Relaxed structures: C4H10N4O2

In C4H10N4O2, every O atom was replaced by S or Se. Each began in the structure of C4H10N4O2, and the atoms and the lattice relaxed within its symmetry.

C4H10N4O2 (P21/c), relaxed in HSE06+D3 (VASP):
{"group": "P2_1/c", "cell": {"a": 4.961, "b": 4.988, "c": 13.11, "beta": 101.13}, "sites": [["C", "4e", 0.3125, 0.11, 0.6088], ["C", "4e", 0.4984, 0.0453, 0.4448], ["H", "4e", 0.0965, 0.0549, 0.9342], ["H", "4e", 0.1459, 0.1002, 0.7389], ["H", "4e", 0.291, 0.0268, 0.3985], ["H", "4e", 0.3894, 0.6382, 0.233], ["H", "4e", 0.4448, 0.743, 0.5567], ["N", "4e", 0.1726, 0.1974, 0.0599], ["N", "4e", 0.3098, 0.0432, 0.7092], ["O", "4e", 0.0034, 0.069, 0.1191]]}

C4H10N4O2 (P21/c), relaxed in rVV10 (our DFT code):
{"group": "P2_1/c", "cell": {"a": 4.981, "b": 5.019, "c": 13.089, "beta": 102.45}, "sites": [["C", "4e", 0.3118, 0.1019, 0.6095], ["C", "4e", 0.4979, 0.0492, 0.4446], ["H", "4e", 0.0995, 0.0521, 0.9331], ["H", "4e", 0.1428, 0.08, 0.7394], ["H", "4e", 0.2883, 0.0326, 0.3962], ["H", "4e", 0.3878, 0.657, 0.2322], ["H", "4e", 0.4447, 0.7386, 0.5543], ["N", "4e", 0.1721, 0.2012, 0.0605], ["N", "4e", 0.31, 0.0283, 0.7105], ["O", "4e", 0.0016, 0.5757, 0.3786]]}

C4H10N4O2 (P21/c), relaxed in r2SCAN+D3(BJ) (our DFT code):
{"group": "P2_1/c", "cell": {"a": 4.792, "b": 5.116, "c": 13.054, "beta": 102.5}, "sites": [["C", "4e", 0.3108, 0.1084, 0.609], ["C", "4e", 0.4993, 0.047, 0.4449], ["H", "4e", 0.1003, 0.0542, 0.934], ["H", "4e", 0.1399, 0.102, 0.7387], ["H", "4e", 0.2822, 0.0379, 0.3967], ["H", "4e", 0.3851, 0.6373, 0.2334], ["H", "4e", 0.4335, 0.7483, 0.554], ["N", "4e", 0.1698, 0.1991, 0.0596], ["N", "4e", 0.3085, 0.0424, 0.7099], ["O", "4e", 0.0015, 0.5711, 0.38]]}

C4H10N4O2 (P21/c), relaxed in r2SCAN+D3(BJ)-ATM (our DFT code):
{"group": "P2_1/c", "cell": {"a": 4.812, "b": 5.117, "c": 13.102, "beta": 102.04}, "sites": [["C", "4e", 0.311, 0.11, 0.6088], ["C", "4e", 0.4992, 0.0459, 0.4449], ["H", "4e", 0.0998, 0.0542, 0.934], ["H", "4e", 0.1407, 0.105, 0.7384], ["H", "4e", 0.2835, 0.0354, 0.3976], ["H", "4e", 0.3864, 0.633, 0.2335], ["H", "4e", 0.4349, 0.7493, 0.5548], ["N", "4e", 0.1696, 0.1991, 0.0593], ["N", "4e", 0.3092, 0.046, 0.7096], ["O", "4e", 0.0016, 0.5705, 0.3804]]}

C4H10N4S2 (P21/c), relaxed in HSE06+D3 (VASP):
{"group": "P2_1/c", "cell": {"a": 5.891, "b": 4.967, "c": 13.863, "beta": 102.17}, "sites": [["C", "4e", 0.3392, 0.0645, 0.6061], ["C", "4e", 0.4973, 0.0625, 0.4501], ["H", "4e", 0.092, 0.0507, 0.9372], ["H", "4e", 0.2064, 0.5227, 0.2259], ["H", "4e", 0.3218, 0.0498, 0.4044], ["H", "4e", 0.4416, 0.7048, 0.218], ["H", "4e", 0.4591, 0.7231, 0.5421], ["N", "4e", 0.2008, 0.2472, 0.0667], ["N", "4e", 0.3552, 0.5287, 0.2004], ["S", "4e", 0.0194, 0.1164, 0.1343]]}

C4H10N4S2 (P21/c), relaxed in rVV10 (our DFT code):
{"group": "P2_1/c", "cell": {"a": 5.862, "b": 4.918, "c": 13.885, "beta": 102.8}, "sites": [["C", "4e", 0.3364, 0.0614, 0.6063], ["C", "4e", 0.4985, 0.0666, 0.4502], ["H", "4e", 0.1021, 0.0589, 0.9389], ["H", "4e", 0.2011, 0.5336, 0.2256], ["H", "4e", 0.3205, 0.0578, 0.4033], ["H", "4e", 0.4424, 0.7147, 0.2187], ["H", "4e", 0.4544, 0.7164, 0.5397], ["N", "4e", 0.1954, 0.2462, 0.0659], ["N", "4e", 0.354, 0.5344, 0.2015], ["S", "4e", 0.0073, 0.1135, 0.135]]}

C4H10N4S2 (P21/c), relaxed in r2SCAN+D3(BJ) (our DFT code):
{"group": "P2_1/c", "cell": {"a": 5.724, "b": 5.101, "c": 13.669, "beta": 104.57}, "sites": [["C", "4e", 0.337, 0.0609, 0.6061], ["C", "4e", 0.4987, 0.0652, 0.4501], ["H", "4e", 0.0954, 0.0547, 0.9381], ["H", "4e", 0.1964, 0.5261, 0.2242], ["H", "4e", 0.3156, 0.0629, 0.4008], ["H", "4e", 0.4315, 0.7152, 0.2166], ["H", "4e", 0.4487, 0.7285, 0.5381], ["N", "4e", 0.2014, 0.2455, 0.0662], ["N", "4e", 0.3504, 0.5377, 0.2006], ["S", "4e", 0.0175, 0.1155, 0.1355]]}

C4H10N4S2 (P21/c), relaxed in r2SCAN+D3(BJ)-ATM (our DFT code):
{"group": "P2_1/c", "cell": {"a": 5.76, "b": 5.09, "c": 13.725, "beta": 104.06}, "sites": [["C", "4e", 0.3375, 0.0626, 0.606], ["C", "4e", 0.499, 0.0646, 0.4502], ["H", "4e", 0.0948, 0.0543, 0.9385], ["H", "4e", 0.1988, 0.5226, 0.2245], ["H", "4e", 0.3176, 0.062, 0.4016], ["H", "4e", 0.4336, 0.7106, 0.217], ["H", "4e", 0.4488, 0.7285, 0.5386], ["N", "4e", 0.2013, 0.2454, 0.0659], ["N", "4e", 0.3517, 0.5336, 0.2006], ["S", "4e", 0.018, 0.1141, 0.135]]}

C4H10N4Se2 (P21/c), relaxed in rVV10 (our DFT code):
{"group": "P2_1/c", "cell": {"a": 4.92, "b": 6.148, "c": 14.547, "beta": 107.98}, "sites": [["C", "4e", 0.3101, 0.0671, 0.597], ["C", "4e", 0.4774, 0.5584, 0.0434], ["H", "4e", 0.1214, 0.0433, 0.7023], ["H", "4e", 0.2537, 0.1562, 0.0155], ["H", "4e", 0.2697, 0.7001, 0.1772], ["H", "4e", 0.3159, 0.0996, 0.4031], ["H", "4e", 0.3635, 0.7135, 0.02], ["N", "4e", 0.2238, 0.2309, 0.0749], ["N", "4e", 0.2547, 0.5339, 0.1708], ["Se", "4e", 0.0046, 0.5672, 0.364]]}

C4H10N4Se2 (P21/c), relaxed in r2SCAN+D3(BJ) (our DFT code):
{"group": "P2_1/c", "cell": {"a": 4.796, "b": 6.022, "c": 14.904, "beta": 104.27}, "sites": [["C", "4e", 0.3062, 0.0712, 0.5964], ["C", "4e", 0.482, 0.556, 0.0438], ["H", "4e", 0.1229, 0.0555, 0.7037], ["H", "4e", 0.229, 0.1627, 0.0107], ["H", "4e", 0.2917, 0.6867, 0.1832], ["H", "4e", 0.3086, 0.0857, 0.4082], ["H", "4e", 0.3791, 0.7188, 0.0273], ["N", "4e", 0.1996, 0.2329, 0.0701], ["N", "4e", 0.2638, 0.5209, 0.173], ["Se", "4e", 0.0287, 0.5643, 0.3694]]}

C4H10N4Se2 (P21/c), relaxed in r2SCAN+D3(BJ)-ATM (our DFT code):
{"group": "P2_1/c", "cell": {"a": 4.817, "b": 6.03, "c": 14.95, "beta": 103.94}, "sites": [["C", "4e", 0.3043, 0.0707, 0.5959], ["C", "4e", 0.4809, 0.5561, 0.0436], ["H", "4e", 0.1209, 0.055, 0.703], ["H", "4e", 0.2282, 0.1637, 0.0105], ["H", "4e", 0.2894, 0.6869, 0.1824], ["H", "4e", 0.3117, 0.0853, 0.4085], ["H", "4e", 0.3793, 0.7187, 0.027], ["N", "4e", 0.198, 0.2338, 0.0696], ["N", "4e", 0.261, 0.5215, 0.1721], ["Se", "4e", 0.0295, 0.5652, 0.3698]]}
